Relaxed structures: GaAl7P8

In GaAl7P8, one Al atom in 14 (site 2 of 4) was replaced by Si or Hg. All runs used one cell of 32 atoms, in which the atoms and the lattice relaxed.

GaAl7P8 (P-42m), relaxed in r2SCAN:
{"group": "P-42m", "cell": {"a": 5.478, "c": 10.943}, "sites": [["Al", "1a", 0, 0, 0], ["Al", "1b", 0.5, 0.5, 0.5], ["Al", "1d", 0.5, 0.5, 0], ["Al", "4m", 0, 0.5, 0.2502], ["Ga", "1c", 0, 0, 0.5], ["P", "4n", 0.25, 0.25, 0.6249], ["P", "4n", 0.2501, 0.2501, 0.1251]]}

GaAl7P8 (P-42m), relaxed in PBEsol:
{"group": "P-42m", "cell": {"a": 5.47, "c": 10.921}, "sites": [["Al", "1a", 0, 0, 0], ["Al", "1b", 0.5, 0.5, 0.5], ["Al", "1d", 0.5, 0.5, 0], ["Al", "4m", 0, 0.5, 0.2503], ["Ga", "1c", 0, 0, 0.5], ["P", "4n", 0.2497, 0.2497, 0.6248], ["P", "4n", 0.2502, 0.2502, 0.1252]]}

GaAl7P8 (P-42m), relaxed in r2SCAN+D3(BJ)-ATM:
{"group": "P-42m", "cell": {"a": 5.46, "c": 10.906}, "sites": [["Al", "1a", 0, 0, 0], ["Al", "1b", 0.5, 0.5, 0.5], ["Al", "1d", 0.5, 0.5, 0], ["Al", "4m", 0, 0.5, 0.2502], ["Ga", "1c", 0, 0, 0.5], ["P", "4n", 0.25, 0.25, 0.6249], ["P", "4n", 0.2501, 0.2501, 0.1251]]}

Si substituting for Al (site 2 of 4) in GaAl7P8 (P-42m), 1 in 14, spin-polarized, relaxed in r2SCAN:
32
Lattice="-5.494 5.5017 0 -5.476 -5.4837 0 5.485 -0.009 10.7931" pbc="T T T"
Al -5.455 -5.467 0.014
Al -2.755 -2.76 0.014
Al -8.206 -2.715 0.014
Al -5.506 -0.008 0.014
P -4.111 -1.366 1.345
P -1.374 1.375 1.345
P -6.897 1.35 1.409
P -4.082 4.161 1.409
Al -5.481 -2.737 2.672
Si -8.228 0.013 2.714
Al -2.743 0.004 2.701
Al -5.49 2.755 2.733
P -4.076 -4.137 3.987
P -1.369 -1.369 4.048
P -6.885 -1.337 3.987
P -4.116 1.378 4.048
Al -2.726 -2.756 5.385
Ga -5.509 0.024 5.386
Ga 0.024 -0.015 5.386
Al -2.759 2.765 5.385
P -4.133 -1.383 6.703
P -1.352 1.392 6.703
P -1.379 -4.125 6.758
P 1.388 -1.368 6.758
Al -2.743 0.004 8.043
Al 0.004 -2.746 8.092
Al 2.743 -0.004 8.145
Al -0.004 2.746 8.095
P -1.381 -1.363 9.422
P -4.104 1.372 9.422
P 1.35 1.39 9.484
P -1.359 4.103 9.484

Si substituting for Al (site 2 of 4) in GaAl7P8 (P-42m), 1 in 14, spin-polarized, relaxed in PBEsol:
32
Lattice="-5.4887 5.4965 0 -5.4701 -5.4779 0 5.4794 -0.0093 10.756" pbc="T T T"
Al -5.445 -5.459 0.014
Al -2.753 -2.761 0.014
Al -8.196 -2.708 0.014
Al -5.505 -0.01 0.014
P -4.106 -1.365 1.34
P -1.373 1.374 1.34
P -6.892 1.347 1.405
P -4.076 4.159 1.405
Al -5.475 -2.734 2.662
Si -8.219 0.014 2.706
Al -2.74 0.005 2.693
Al -5.484 2.753 2.724
P -4.071 -4.137 3.974
P -1.365 -1.366 4.037
P -6.878 -1.332 3.974
P -4.114 1.376 4.037
Al -2.721 -2.756 5.367
Ga -5.507 0.026 5.367
Ga 0.028 -0.017 5.367
Al -2.758 2.766 5.367
P -1.378 -4.124 6.739
P -4.133 -1.382 6.673
P 1.387 -1.363 6.739
P -1.346 1.391 6.673
Al -2.74 0.005 8.004
Al 0.005 -2.744 8.063
Al 2.74 -0.005 8.128
Al -0.005 2.744 8.066
P -1.382 -1.359 9.384
P -4.098 1.369 9.384
P 1.346 1.391 9.456
P -1.355 4.096 9.456

Si substituting for Al (site 2 of 4) in GaAl7P8 (P-42m), 1 in 14, spin-polarized, relaxed in r2SCAN+D3(BJ)-ATM:
32
Lattice="-5.4766 5.4845 0 -5.4582 -5.4661 0 5.4674 -0.0092 10.7528" pbc="T T T"
Al -5.436 -5.449 0.014
Al -2.746 -2.752 0.014
Al -8.18 -2.705 0.014
Al -5.49 -0.008 0.014
P -4.098 -1.362 1.34
P -1.37 1.371 1.34
P -6.875 1.345 1.404
P -4.069 4.149 1.404
Al -5.463 -2.728 2.662
Si -8.201 0.014 2.704
Al -2.734 0.005 2.691
Al -5.472 2.747 2.722
P -4.063 -4.124 3.972
P -1.364 -1.365 4.033
P -6.863 -1.332 3.972
P -4.104 1.374 4.033
Al -2.717 -2.748 5.365
Ga -5.492 0.024 5.365
Ga 0.024 -0.015 5.365
Al -2.75 2.757 5.365
P -1.375 -4.112 6.734
P -4.12 -1.378 6.676
P 1.384 -1.363 6.734
P -1.347 1.388 6.676
Al -2.734 0.005 8.011
Al 0.005 -2.738 8.061
Al 2.734 -0.005 8.117
Al -0.005 2.738 8.064
P -1.377 -1.358 9.386
P -4.091 1.367 9.386
P 1.345 1.386 9.449
P -1.354 4.09 9.449

Hg substituting for Al (site 2 of 4) in GaAl7P8 (P-42m), 1 in 14, relaxed in r2SCAN:
32
Lattice="-5.4658 5.4662 0 -5.4769 -5.4773 0 5.4713 0.0056 11.0932" pbc="T T T"
P -6.762 1.441 1.284
P -4.175 4.019 1.284
P -4.097 -1.366 1.388
P -1.374 1.36 1.388
Al -5.474 -2.741 2.748
Hg -8.207 -0.008 2.768
Al -2.736 -0.003 2.776
Al -5.469 2.73 2.787
P -1.373 -1.363 4.161
P -4.098 1.358 4.161
P -4.187 -4.03 4.27
P -6.762 -1.452 4.27
Al -2.738 -2.704 5.572
Ga -5.435 -0.011 5.574
Ga -0.037 0.005 5.574
Al -2.733 2.698 5.572
P -1.358 -4.095 6.913
P 1.353 -1.376 6.913
P -4.081 -1.352 6.987
P -1.39 1.347 6.987
Al -0.003 -2.736 8.318
Al 2.736 0.003 8.255
Al 0.003 2.736 8.319
Al -2.736 -0.003 8.383
P -1.358 -1.383 9.727
P 1.391 1.347 9.654
P -4.113 1.377 9.727
P -1.386 4.125 9.654
Al 2.738 -2.699 11.066
Al 0.031 0.006 11.067
Al 5.44 0 11.067
Al 2.733 2.704 11.066

Hg substituting for Al (site 2 of 4) in GaAl7P8 (P-42m), 1 in 14, relaxed in PBEsol:
32
Lattice="-5.4553 5.4549 0 -5.4637 -5.4632 0 5.4595 0.0042 11.074" pbc="T T T"
P -6.753 1.433 1.289
P -4.162 4.018 1.289
P -4.087 -1.362 1.387
P -1.372 1.358 1.387
Al -5.462 -2.734 2.747
Hg -8.189 -0.006 2.764
Al -2.73 -0.002 2.772
Al -5.457 2.725 2.785
P -1.369 -1.358 4.155
P -4.09 1.354 4.155
P -4.17 -4.031 4.255
P -6.753 -1.436 4.255
Al -2.733 -2.698 5.56
Ga -5.423 -0.011 5.562
Ga -0.037 0.007 5.562
Al -2.726 2.694 5.56
P -1.352 -4.086 6.897
P 1.347 -1.373 6.897
P -4.073 -1.347 6.972
P -1.387 1.343 6.972
Al 2.73 0.002 8.236
Al -0.002 -2.73 8.303
Al 0.002 2.73 8.304
Al -2.73 -0.002 8.37
P 1.389 1.343 9.637
P -1.384 4.116 9.637
P -1.354 -1.38 9.712
P -4.105 1.376 9.712
Al 2.734 -2.693 11.049
Al 2.725 2.697 11.049
Al 0.032 0.006 11.05
Al 5.427 -0.002 11.05

Hg substituting for Al (site 2 of 4) in GaAl7P8 (P-42m), 1 in 14, relaxed in r2SCAN+D3(BJ)-ATM:
32
Lattice="-5.4463 5.4466 0 -5.4584 -5.4586 0 5.4523 0.006 11.0582" pbc="T T T"
P -6.738 1.435 1.28
P -4.16 4.005 1.28
P -4.083 -1.361 1.384
P -1.369 1.355 1.384
Al -5.455 -2.732 2.738
Hg -8.179 -0.009 2.759
Al -2.726 -0.003 2.767
Al -5.449 2.72 2.779
P -1.369 -1.358 4.148
P -4.084 1.352 4.148
P -4.173 -4.017 4.257
P -6.738 -1.448 4.257
Al -2.729 -2.694 5.555
Ga -5.415 -0.011 5.556
Ga -0.037 0.005 5.556
Al -2.724 2.688 5.555
P -1.353 -4.081 6.891
P 1.347 -1.371 6.891
P -4.067 -1.348 6.965
P -1.385 1.342 6.965
Al 2.726 0.003 8.227
Al -0.003 -2.726 8.292
Al 0.003 2.726 8.293
Al -2.726 -0.003 8.358
P 1.387 1.342 9.623
P -1.381 4.11 9.623
P -1.353 -1.378 9.697
P -4.099 1.372 9.697
Al 2.729 -2.689 11.031
Al 0.031 0.006 11.032
Al 5.421 0 11.032
Al 2.724 2.695 11.031
